Relaxed structures from a DFT study of Gd on Ga's site in ZnInGaO4 (R3m)

They can include metastable forms and reference structures, such as a clean host or a free molecule. Learned potentials proposed many of the starting structures, and made any amorphous part.

A periodic cell (Ga8GdIn9O36Zn9), relaxed in r2SCAN:
63
Lattice="-4.966 -8.6013 0 4.966 -8.6013 0 -1.6553 -4.7785 8.5883" pbc="T T T"
Zn -4.956 -8.61 0.017
Zn 1.651 -8.605 0
Zn 3.309 -5.735 0.004
O 1.653 -12.426 0.237
O -1.637 -6.705 0.546
O 0.021 -3.838 0.544
O -0.015 -15.293 0.554
O -1.676 -12.435 0.555
O -3.297 -9.572 0.573
O -0.002 -9.54 0.554
O 3.301 -9.542 0.555
O 1.656 -6.696 0.563
O 0.014 -17.211 2.498
Ga -0.025 -15.344 2.545
O 1.657 -14.558 2.501
O -1.65 -14.337 2.515
Ga -1.71 -12.424 2.53
Gd 1.657 -12.426 2.462
O -3.31 -11.46 2.541
O -0.187 -11.362 2.495
O 3.505 -11.359 2.49
Ga -3.31 -9.56 2.54
Ga -0.029 -9.512 2.531
Ga 3.343 -9.51 2.546
O -1.664 -8.609 2.532
O 1.657 -8.608 2.523
Ga -1.624 -6.74 2.532
Ga 1.655 -6.692 2.522
O -0.001 -5.736 2.491
Ga 0.057 -3.828 2.53
O -1.653 -18.154 4.499
O -3.32 -15.286 4.459
O -0.007 -15.299 4.499
O -4.976 -12.45 4.484
O -1.645 -12.436 4.49
O -3.322 -9.55 4.485
O 0.011 -9.564 4.49
O -1.638 -6.675 4.485
O 1.653 -12.423 4.665
In -1.663 -14.335 5.542
In -3.309 -11.478 5.523
In -1.648 -8.601 5.53
In 1.65 -8.598 5.537
In -0.006 -17.2 5.608
In 1.657 -14.346 5.611
In -0.014 -11.462 5.634
In 3.319 -11.468 5.616
In 0.002 -5.736 5.562
O -1.694 -16.227 6.586
O -3.314 -13.378 6.605
O -0.033 -13.399 6.639
O -4.949 -10.542 6.589
O -1.676 -10.503 6.613
O 1.653 -10.475 6.641
O -3.28 -7.645 6.592
O -0.002 -7.645 6.603
O -1.628 -4.796 6.652
Zn -1.714 -16.217 8.534
Zn -4.96 -10.578 8.54
Zn -3.256 -7.618 8.545
Zn -3.315 -13.388 8.56
Zn -1.653 -10.519 8.578
Zn 0.001 -7.646 8.555

A periodic cell (Ga8GdIn9O36Zn9, charge +2), relaxed in r2SCAN:
63
Lattice="-4.966 -8.6013 0 4.966 -8.6013 0 -1.6553 -4.7785 8.5883" pbc="T T T"
Zn -4.917 -8.665 0.021
Zn 1.674 -8.595 0.028
Zn -3.285 -6.106 0.017
Zn 3.265 -5.728 0.008
O -0.102 -15.362 0.489
O -1.79 -12.438 0.497
O -0.017 -9.45 0.514
O -1.529 -6.74 0.53
O -3.234 -9.568 0.57
O 3.343 -9.55 0.567
O 1.633 -6.682 0.556
O 0.085 -3.818 0.588
O 2.418 -12.01 1.168
O 1.622 -14.685 2.219
O -0.289 -11.337 2.219
O 3.171 -11.57 2.413
O -0.018 -17.291 2.503
Ga -0.078 -15.442 2.484
O -1.628 -14.315 2.464
Ga -1.811 -12.403 2.474
Ga -3.295 -9.563 2.522
Ga 3.274 -9.551 2.518
Ga -0.026 -9.512 2.496
O 1.652 -8.601 2.482
Ga -1.614 -6.744 2.502
Ga 1.666 -6.686 2.502
Ga 0.008 -3.866 2.527
O -3.385 -11.452 2.605
O -1.654 -8.608 2.626
O 0.01 -5.744 2.562
Gd 1.222 -12.683 2.86
O -3.258 -15.301 4.442
O 0.048 -15.238 4.437
O -1.531 -12.415 4.429
O 0.062 -9.644 4.444
O -1.718 -6.602 4.444
O -1.64 -18.24 4.451
O -5.064 -12.351 4.457
O -3.344 -9.549 4.474
O 1.697 -12.397 4.854
In -1.628 -8.596 5.383
In 0.004 -5.72 5.448
In -0.011 -17.198 5.526
In -1.63 -14.322 5.512
In -3.296 -11.457 5.473
In 1.667 -8.604 5.502
In 1.68 -14.351 5.745
In -0.014 -11.431 5.772
In 3.347 -11.444 5.776
O -3.317 -13.352 6.508
O -0.022 -7.63 6.504
O -1.634 -16.249 6.632
O -1.696 -10.452 6.586
O -3.291 -7.696 6.565
O -0.04 -13.414 6.67
O -4.921 -10.467 6.713
O 1.666 -10.409 6.666
O -1.556 -4.833 6.679
Zn -0.031 -7.606 8.444
Zn -2.988 -7.515 8.398
Zn -2.003 -16.039 8.529
Zn -3.303 -13.361 8.455
Zn -1.631 -10.477 8.538

A periodic cell (Ga24GdIn25O100Zn25), relaxed in r2SCAN:
175
Lattice="-8.2766 -4.7785 8.5883 0 9.557 8.5883 -8.2766 4.7785 -8.5883" pbc="T T T"
Ga -9.925 3.824 -6.061
Ga -6.624 3.824 -6.061
O -8.274 4.776 -6.092
Ga -8.274 6.682 -6.061
O -9.923 3.825 -4.115
O -6.627 3.826 -4.114
O -8.274 6.679 -4.115
In -9.938 1.907 -3.056
In -6.616 1.906 -3.055
In -11.589 4.773 -3.056
In -4.96 4.776 -3.055
In -9.929 7.648 -3.057
In -6.621 7.65 -3.056
In -13.24 1.909 -3.03
In -3.31 1.91 -3.03
In -8.276 4.778 -3.002
In -8.275 10.51 -3.03
O -8.278 2.832 -2.016
O -11.586 2.865 -1.986
O -4.966 2.866 -1.985
O -9.96 5.75 -2.014
O -6.592 5.751 -2.015
O -8.275 8.6 -1.987
Zn -8.276 2.794 -0.06
Zn -9.989 5.767 -0.059
Zn -6.556 5.771 -0.057
Zn -11.593 2.861 -0.021
Zn -4.957 2.862 -0.017
Zn -8.274 8.609 -0.023
O -8.273 4.776 0.242
O -9.955 1.893 0.546
O -6.597 1.893 0.548
O -11.611 4.764 0.547
O -4.937 4.766 0.548
O -9.931 7.674 0.547
O -6.618 7.676 0.546
O -13.248 1.906 0.558
O -3.301 1.905 0.56
O -8.275 10.519 0.558
Ga -11.6 -0.971 2.528
Ga -8.275 -0.963 2.535
Ga -4.949 -0.972 2.529
O -13.244 -0.003 2.51
O -9.947 -0.047 2.515
O -6.602 -0.048 2.518
O -3.305 -0.004 2.512
Ga -9.965 1.837 2.535
Ga -6.585 1.836 2.536
Ga -13.242 1.909 2.524
Ga -3.307 1.909 2.526
O -8.275 2.632 2.499
O -14.899 2.863 2.51
O -11.582 2.867 2.505
O -4.967 2.867 2.505
O -1.65 2.863 2.513
Ga -14.914 4.771 2.529
Ga -11.666 4.784 2.534
Gd -8.272 4.775 2.47
Ga -4.883 4.784 2.536
Ga -1.633 4.772 2.529
O -13.288 5.741 2.518
O -3.26 5.74 2.519
O -10.131 5.849 2.495
O -6.418 5.85 2.493
Ga -13.246 7.647 2.535
Ga -3.304 7.647 2.535
Ga -9.976 7.711 2.534
Ga -6.574 7.712 2.535
O -11.616 8.636 2.517
O -8.275 8.595 2.508
O -4.934 8.637 2.515
Ga -11.59 10.53 2.528
Ga -8.276 10.513 2.524
Ga -4.96 10.531 2.528
O -9.93 11.47 2.51
O -6.62 11.47 2.51
O -11.59 -0.964 4.479
O -8.275 -0.955 4.484
O -4.961 -0.965 4.48
O -13.234 1.916 4.466
O -9.941 1.908 4.498
O -6.611 1.905 4.499
O -3.319 1.915 4.467
O -14.904 4.779 4.479
O -11.595 4.772 4.497
O -4.957 4.772 4.499
O -1.646 4.778 4.48
O -13.24 7.643 4.484
O -3.311 7.643 4.484
O -9.932 7.654 4.498
O -6.623 7.653 4.498
O -11.592 10.516 4.478
O -8.277 10.502 4.466
O -4.961 10.517 4.479
O -8.275 4.777 4.68
In -8.276 -2.87 5.554
In -9.936 -0.006 5.556
In -6.614 -0.007 5.557
In -8.275 2.844 5.633
In -11.594 2.865 5.563
In -4.958 2.862 5.567
In -13.247 5.73 5.556
In -9.95 5.744 5.632
In -6.601 5.743 5.635
In -3.302 5.729 5.556
In -14.897 8.6 5.554
In -11.587 8.605 5.556
In -8.278 8.606 5.562
In -4.964 8.607 5.557
In -1.653 8.601 5.554
O -9.928 -1.917 6.613
O -6.622 -1.919 6.613
O -11.588 0.947 6.614
O -8.274 0.932 6.631
O -4.96 0.943 6.614
O -13.253 3.824 6.614
O -3.298 3.823 6.614
O -14.899 6.692 6.613
O -11.605 6.699 6.631
O -4.944 6.699 6.631
O -1.65 6.693 6.613
O -13.247 9.555 6.613
O -9.939 9.564 6.613
O -6.615 9.561 6.613
O -3.304 9.556 6.613
O -9.964 3.802 6.659
O -6.587 3.802 6.661
O -8.276 6.727 6.66
Zn -9.927 -1.918 8.58
Zn -6.623 -1.918 8.579
Zn -8.274 0.949 8.595
Zn -11.568 0.954 8.578
Zn -4.98 0.953 8.577
Zn -13.233 3.837 8.577
Zn -9.938 3.816 8.615
Zn -6.612 3.817 8.616
Zn -3.316 3.835 8.577
Zn -14.899 6.693 8.578
Zn -11.589 6.69 8.595
Zn -8.274 6.698 8.615
Zn -4.959 6.69 8.595
Zn -1.651 6.693 8.579
Zn -9.94 9.541 8.577
Zn -6.611 9.541 8.578
Zn -13.246 9.555 8.579
Zn -3.303 9.555 8.58
O -8.275 -2.871 9.144
O -9.921 -0.011 9.148
O -6.626 -0.012 9.147
O -13.246 5.746 9.147
O -3.303 5.744 9.147
O -14.899 8.601 9.144
O -11.599 8.598 9.147
O -4.951 8.597 9.148
O -1.651 8.601 9.144
O -11.596 2.86 9.159
O -8.275 2.86 9.157
O -4.953 2.859 9.159
O -9.933 5.734 9.156
O -6.615 5.735 9.156
O -8.275 8.612 9.159
O -8.273 0.958 11.101
Ga -8.275 2.865 11.123
O -9.927 3.822 11.103
O -6.622 3.822 11.103
Ga -9.93 5.732 11.122
Ga -6.62 5.732 11.123
O -11.582 6.686 11.099
O -8.274 6.685 11.102
O -4.967 6.685 11.101
O -8.276 2.865 13.07
O -9.932 5.733 13.07
O -6.62 5.733 13.07
O -8.275 4.777 15.2
Zn -8.275 4.777 17.167

A periodic cell (Ga8GdIn9O36Zn9), relaxed in HSE06:
63
Lattice="-4.966 -8.6013 0 4.966 -8.6013 0 -1.6553 -4.7785 8.5883" pbc="T T T"
Zn -4.958 -8.608 0.014
Zn 1.648 -8.602 0.001
Zn 3.305 -5.732 0.004
O 1.651 -12.424 0.238
O -1.64 -6.702 0.549
O 0.019 -3.836 0.548
O -0.016 -15.293 0.553
O -1.675 -12.432 0.557
O -3.298 -9.569 0.575
O -0.004 -9.54 0.556
O 3.3 -9.543 0.554
O 1.654 -6.693 0.571
O 0.014 -17.212 2.503
Ga -0.026 -15.347 2.543
O 1.657 -14.569 2.504
O -1.649 -14.337 2.522
Ga -1.712 -12.424 2.531
Gd 1.658 -12.427 2.47
O -3.309 -11.462 2.546
O -0.194 -11.358 2.498
O 3.512 -11.355 2.496
Ga -3.308 -9.561 2.537
Ga -0.03 -9.511 2.532
Ga 3.344 -9.508 2.543
O -1.662 -8.609 2.539
O 1.657 -8.609 2.527
Ga -1.624 -6.743 2.534
Ga 1.654 -6.691 2.527
O -0.001 -5.735 2.501
Ga 0.06 -3.826 2.533
O -1.653 -18.155 4.498
O -3.319 -15.288 4.464
O -0.005 -15.299 4.498
O -4.972 -12.448 4.488
O -1.645 -12.434 4.493
O -3.317 -9.554 4.481
O 0.01 -9.565 4.492
O -1.638 -6.68 4.488
O 1.654 -12.424 4.686
In -1.66 -14.334 5.54
In -3.308 -11.477 5.526
In -1.648 -8.603 5.53
In 1.649 -8.602 5.537
In -0.002 -17.203 5.596
In 1.658 -14.349 5.614
In -0.015 -11.461 5.638
In 3.322 -11.467 5.618
In 0.001 -5.736 5.559
O -1.69 -16.23 6.569
O -3.313 -13.38 6.597
O -0.031 -13.398 6.633
O -4.95 -10.538 6.578
O -1.674 -10.504 6.606
O 1.654 -10.478 6.635
O -3.282 -7.648 6.58
O -0.001 -7.645 6.596
O -1.628 -4.796 6.643
Zn -1.717 -16.215 8.523
Zn -4.963 -10.577 8.534
Zn -3.256 -7.618 8.538
Zn -3.315 -13.384 8.559
Zn -1.656 -10.516 8.579
Zn -0.001 -7.645 8.557

A periodic cell (Ga8GdIn9O36Zn9, charge +1, net moment 1 μB), relaxed in HSE06:
63
Lattice="-4.966 -8.6013 0 4.966 -8.6013 0 -1.6553 -4.7785 8.5883" pbc="T T T"
Zn -4.918 -8.587 0.015
Zn 3.304 -5.729 0.01
Zn -1.572 -2.835 0.084
O 1.671 -12.422 0.245
O -0.02 -9.545 0.548
O 3.306 -9.492 0.503
O 0.069 -3.872 0.529
O -0.01 -15.283 0.55
O -1.67 -12.434 0.565
O -3.293 -9.575 0.583
O -1.635 -6.715 0.554
O 1.652 -6.688 0.579
O 3.537 -11.322 2.251
O 0.01 -17.203 2.493
O 1.656 -14.555 2.492
O -1.639 -14.345 2.535
Ga -1.702 -12.425 2.534
Gd 1.665 -12.425 2.513
O -0.175 -11.371 2.486
Ga -3.307 -9.554 2.544
Ga -0.038 -9.52 2.528
O 1.656 -8.614 2.495
Ga -1.637 -6.754 2.541
Ga 1.655 -6.692 2.528
O -0.015 -5.746 2.529
Ga 0.088 -3.845 2.517
Ga -0.018 -15.34 2.558
O -3.304 -11.455 2.571
Ga 3.339 -9.47 2.552
O -1.664 -8.614 2.556
O -5.037 -12.418 4.446
O -1.664 -18.208 4.47
O -3.32 -15.3 4.457
O 0.021 -15.316 4.532
O -1.649 -12.438 4.49
O 0.014 -9.572 4.487
O -3.331 -9.518 4.508
O -1.685 -6.694 4.52
O 1.662 -12.425 4.692
In -1.669 -14.339 5.53
In -3.321 -11.478 5.495
In -1.633 -8.613 5.541
In 1.643 -8.61 5.527
In -0.01 -5.738 5.526
In -0.021 -17.213 5.605
In -0.022 -11.464 5.629
In 1.65 -14.335 5.66
In 3.306 -11.472 5.672
O -1.693 -16.248 6.564
O -3.338 -13.375 6.567
O -0.05 -13.397 6.633
O -4.949 -10.537 6.583
O -1.686 -10.511 6.591
O 1.641 -10.474 6.641
O 0 -7.643 6.583
O -1.616 -4.803 6.648
O -3.281 -7.64 6.713
Zn -4.937 -16.239 8.536
Zn -1.718 -16.217 8.523
Zn -3.323 -13.386 8.535
Zn -4.95 -10.583 8.544
Zn -0.046 -13.365 8.587
Zn -1.66 -10.546 8.556

A periodic cell (Ga8GdIn9O36Zn9, charge +2), relaxed in HSE06:
63
Lattice="-4.966 -8.6013 0 4.966 -8.6013 0 -1.6553 -4.7785 8.5883" pbc="T T T"
Zn -4.92 -8.647 0.015
Zn 1.666 -8.594 0.02
Zn 3.275 -5.734 0
O -0.082 -15.348 0.505
O -1.755 -12.443 0.506
O -0.017 -9.469 0.516
O -1.552 -6.743 0.531
O -3.249 -9.57 0.572
O 3.347 -9.531 0.572
O 1.641 -6.683 0.562
O 0.089 -3.822 0.584
O 2.47 -11.975 1.198
O 1.625 -14.676 2.255
O -0.296 -11.331 2.254
O 3.196 -11.55 2.389
O -0.017 -17.279 2.512
Ga -0.067 -15.431 2.501
O -1.63 -14.321 2.477
Ga -1.801 -12.407 2.489
Ga -3.3 -9.566 2.525
Ga -0.038 -9.511 2.506
Ga 3.275 -9.529 2.518
O 1.642 -8.603 2.485
Ga -1.623 -6.75 2.515
Ga 1.662 -6.689 2.506
O 0.002 -5.752 2.539
Ga 0.02 -3.876 2.522
O -3.377 -11.46 2.585
O -1.662 -8.609 2.597
Gd 1.247 -12.66 2.848
O -1.649 -18.233 4.449
O -3.274 -15.298 4.447
O -1.554 -12.415 4.447
O 0.039 -15.249 4.455
O -5.054 -12.365 4.453
O -3.337 -9.552 4.476
O 0.044 -9.628 4.458
O -1.706 -6.623 4.461
O 1.689 -12.401 4.851
In -1.634 -8.602 5.411
In -0.009 -17.204 5.515
In -1.636 -14.321 5.501
In -3.301 -11.457 5.474
In 1.656 -8.607 5.496
In -0.001 -5.723 5.464
In 1.675 -14.352 5.731
In 3.344 -11.443 5.744
In -0.022 -11.433 5.765
O -3.319 -13.355 6.508
O -0.017 -7.632 6.515
O -1.641 -16.252 6.603
O -1.7 -10.463 6.586
O 1.662 -10.422 6.649
O -3.299 -7.69 6.562
O -0.041 -13.412 6.658
O -4.931 -10.475 6.683
O -1.569 -4.823 6.663
Zn -2.972 -7.493 8.395
Zn -2.009 -16.034 8.498
Zn -3.302 -13.371 8.467
Zn -1.64 -10.491 8.547
Zn -0.01 -7.621 8.467
Zn -4.94 -10.907 8.576

A periodic cell (Ga8GdIn9O36Zn9, charge +2), relaxed in DD-RSH-CAM:
63
Lattice="-4.966 -8.6013 0 4.966 -8.6013 0 -1.6553 -4.7785 8.5883" pbc="T T T"
Zn -4.925 -8.636 0.016
Zn 1.656 -8.594 0.026
Zn 3.276 -5.734 0.004
O -0.076 -15.344 0.516
O -1.747 -12.441 0.516
O -0.026 -9.473 0.527
O -1.563 -6.748 0.539
O -3.257 -9.572 0.576
O 3.349 -9.522 0.575
O 1.641 -6.683 0.57
O 0.094 -3.825 0.586
O 2.506 -11.955 1.218
O 1.624 -14.663 2.267
O -0.292 -11.334 2.268
O 3.232 -11.527 2.384
O -0.016 -17.269 2.507
Ga -0.063 -15.423 2.504
O -1.634 -14.323 2.473
Ga -1.794 -12.408 2.493
Ga -3.305 -9.568 2.525
Ga -0.046 -9.513 2.509
Ga 3.28 -9.514 2.514
O 1.637 -8.606 2.478
Ga -1.631 -6.754 2.518
Ga 1.657 -6.691 2.508
O -0.004 -5.754 2.526
Ga 0.033 -3.881 2.52
O -3.37 -11.462 2.576
O -1.667 -8.61 2.589
Gd 1.282 -12.637 2.851
O -1.651 -18.225 4.444
O -3.28 -15.3 4.443
O -5.048 -12.375 4.448
O -1.562 -12.418 4.448
O 0.033 -15.254 4.457
O -3.339 -9.556 4.476
O 0.037 -9.623 4.459
O -1.704 -6.632 4.463
O 1.682 -12.406 4.86
In -1.637 -8.605 5.414
In -0.01 -17.206 5.509
In -1.639 -14.321 5.493
In -3.302 -11.463 5.471
In 1.651 -8.608 5.491
In -0.005 -5.727 5.466
In 1.67 -14.353 5.729
In 3.34 -11.447 5.729
In -0.024 -11.438 5.762
O -3.321 -13.359 6.501
O -0.018 -7.636 6.511
O -1.648 -16.252 6.59
O -1.7 -10.472 6.582
O 1.66 -10.424 6.643
O -3.3 -7.686 6.561
O -0.048 -13.416 6.655
O -4.938 -10.487 6.665
O -1.573 -4.826 6.655
Zn -2.958 -7.483 8.402
Zn -2.011 -16.03 8.497
Zn -3.303 -13.373 8.471
Zn -0.004 -7.63 8.475
Zn -4.942 -10.914 8.573
Zn -1.643 -10.5 8.557

A periodic cell (Ga8GdIn9O36Zn9), relaxed in DD-RSH-CAM:
63
Lattice="-4.966 -8.6013 0 4.966 -8.6013 0 -1.6553 -4.7785 8.5883" pbc="T T T"
Zn -1.66 -14.332 0.009
Zn -4.958 -8.609 0.017
Zn 1.647 -8.603 0.006
O 1.652 -12.425 0.26
O -0.016 -15.294 0.56
O -1.674 -12.431 0.566
O -3.298 -9.568 0.587
O -0.005 -9.541 0.565
O 3.302 -9.544 0.561
O -1.639 -6.703 0.557
O 1.653 -6.692 0.583
O 0.019 -3.835 0.556
O 0.012 -17.211 2.503
Ga -0.023 -15.348 2.544
O 1.657 -14.573 2.499
O -1.648 -14.336 2.518
Ga -1.712 -12.42 2.536
Gd 1.657 -12.426 2.492
O -3.309 -11.463 2.542
O -0.198 -11.356 2.498
O 3.516 -11.354 2.493
Ga -3.307 -9.561 2.542
Ga -0.033 -9.513 2.536
Ga 3.347 -9.511 2.545
O -1.661 -8.608 2.537
O 1.657 -8.61 2.522
Ga -1.627 -6.745 2.537
Ga 1.654 -6.691 2.532
O -0.003 -5.734 2.5
Ga 0.06 -3.823 2.536
O -1.657 -18.156 4.497
O -3.319 -15.288 4.462
O -0.006 -15.295 4.497
O -4.972 -12.448 4.488
O -1.647 -12.436 4.495
O -3.315 -9.556 4.481
O 0.011 -9.562 4.495
O -1.638 -6.678 4.489
O 1.654 -12.425 4.701
In -1.662 -14.335 5.532
In -3.308 -11.48 5.517
In -1.646 -8.601 5.52
In 1.65 -8.599 5.53
In 0.003 -5.737 5.549
In -0.006 -17.201 5.578
In 1.658 -14.349 5.614
In -0.015 -11.462 5.636
In 3.321 -11.467 5.617
O -1.687 -16.231 6.558
O -3.314 -13.381 6.588
O -0.036 -13.4 6.627
O -4.95 -10.536 6.565
O -1.673 -10.504 6.596
O 1.653 -10.474 6.628
O -3.284 -7.649 6.566
O -0.001 -7.644 6.587
O -1.623 -4.799 6.636
Zn -1.714 -16.216 8.52
Zn -4.963 -10.575 8.531
Zn -3.257 -7.62 8.533
Zn -3.313 -13.384 8.563
Zn -1.656 -10.516 8.583
Zn 0 -7.646 8.56

A periodic cell (Ga8GdIn9O36Zn9, charge +1, net moment 1 μB), relaxed in DD-RSH-CAM:
63
Lattice="-4.966 -8.6013 0 4.966 -8.6013 0 -1.6553 -4.7785 8.5883" pbc="T T T"
Zn -1.663 -14.33 0.016
Zn -4.937 -8.579 0.013
Zn 1.645 -8.585 0.013
O 1.735 -12.374 0.197
Zn -1.507 -2.802 0.163
O -0.008 -9.538 0.545
O 0.006 -15.268 0.557
O -1.651 -12.428 0.562
O -3.299 -9.571 0.591
O 3.323 -9.491 0.555
O -1.643 -6.706 0.552
O 1.643 -6.676 0.597
O 0.079 -3.867 0.584
O 3.532 -11.346 2.415
O 0.015 -17.2 2.537
Ga -0.02 -15.335 2.537
O 1.659 -14.556 2.509
O -1.648 -14.342 2.533
Ga -1.706 -12.422 2.533
Gd 1.657 -12.419 2.473
O -0.19 -11.361 2.474
Ga -3.307 -9.563 2.534
Ga -0.025 -9.519 2.503
Ga 3.342 -9.492 2.534
O 1.654 -8.61 2.501
Ga -1.651 -6.757 2.527
Ga 1.642 -6.695 2.538
O -3.305 -11.461 2.576
O -1.656 -8.612 2.565
O -0.044 -5.759 2.564
Ga 0.072 -3.84 2.563
O -1.691 -18.188 4.47
O -3.336 -15.3 4.468
O 0.012 -15.296 4.518
O -4.998 -12.454 4.496
O -1.645 -12.437 4.497
O 0.043 -9.592 4.47
O -3.314 -9.533 4.5
O -1.739 -6.736 4.572
O 1.655 -12.396 4.671
In -0.062 -17.234 5.476
In -1.677 -14.338 5.525
In -3.317 -11.491 5.513
In -1.586 -8.679 5.455
In 1.643 -8.608 5.535
In 1.62 -14.285 5.596
In -0.02 -11.468 5.636
In 3.312 -11.472 5.641
In -0.021 -5.754 5.554
O -1.679 -16.249 6.534
O -4.955 -10.519 6.544
O -3.334 -13.39 6.575
O -0.04 -13.396 6.625
O -1.68 -10.503 6.585
O 1.646 -10.483 6.631
O -0.028 -7.67 6.578
O -1.651 -4.809 6.629
O -3.336 -7.655 6.661
Zn -1.698 -16.208 8.494
Zn -3.316 -13.384 8.547
Zn -4.942 -10.556 8.506
Zn -4.939 -16.255 8.556
Zn -1.659 -10.526 8.575

A periodic cell (Ga8GdIn9O36Zn9, charge +1, net moment 1 μB), relaxed in HSE06:
63
Lattice="-4.966 -8.6013 0 4.966 -8.6013 0 -1.6553 -4.7785 8.5883" pbc="T T T"
Zn -4.931 -8.584 0.006
Zn 1.637 -8.583 0.005
Zn 3.299 -5.733 0.007
Zn -1.541 -2.813 0.053
O 1.696 -12.401 0.197
O -0.01 -9.539 0.549
O 3.319 -9.502 0.529
O -1.638 -6.708 0.55
O 0.057 -3.859 0.544
O -0.001 -15.273 0.557
O -1.655 -12.432 0.556
O -3.296 -9.567 0.586
O 1.648 -6.679 0.585
O 3.52 -11.349 2.359
O 0.014 -17.202 2.526
O 1.662 -14.547 2.496
O -1.642 -14.341 2.529
Ga -1.701 -12.426 2.537
Gd 1.668 -12.417 2.512
O -0.175 -11.368 2.478
Ga -3.306 -9.557 2.54
Ga -0.03 -9.515 2.527
Ga 3.343 -9.491 2.531
O 1.655 -8.612 2.503
Ga -1.637 -6.75 2.531
Ga 1.65 -6.693 2.535
O -0.026 -5.747 2.539
Ga 0.073 -3.837 2.538
Ga -0.018 -15.338 2.55
O -3.302 -11.461 2.557
O -1.659 -8.607 2.556
O -1.676 -18.197 4.473
O -3.324 -15.297 4.464
O 0.018 -15.301 4.524
O -5.008 -12.434 4.476
O -1.641 -12.437 4.495
O 0.014 -9.578 4.491
O -3.321 -9.537 4.501
O -1.699 -6.702 4.54
O 1.658 -12.424 4.673
In -0.036 -17.221 5.546
In -1.666 -14.338 5.531
In -3.316 -11.483 5.508
In -1.635 -8.626 5.532
In 1.641 -8.611 5.53
In -0.011 -5.744 5.542
In 1.642 -14.336 5.649
In -0.023 -11.464 5.638
In 3.312 -11.47 5.646
O -1.691 -16.247 6.558
O -3.328 -13.383 6.578
O -0.038 -13.396 6.635
O -4.953 -10.531 6.574
O -1.688 -10.51 6.599
O 1.645 -10.486 6.636
O -0.008 -7.651 6.592
O -1.632 -4.8 6.642
O -3.324 -7.676 6.69
Zn -4.942 -16.244 8.55
Zn -1.743 -16.187 8.496
Zn -3.318 -13.386 8.539
Zn -4.948 -10.607 8.512
Zn -1.656 -10.531 8.563
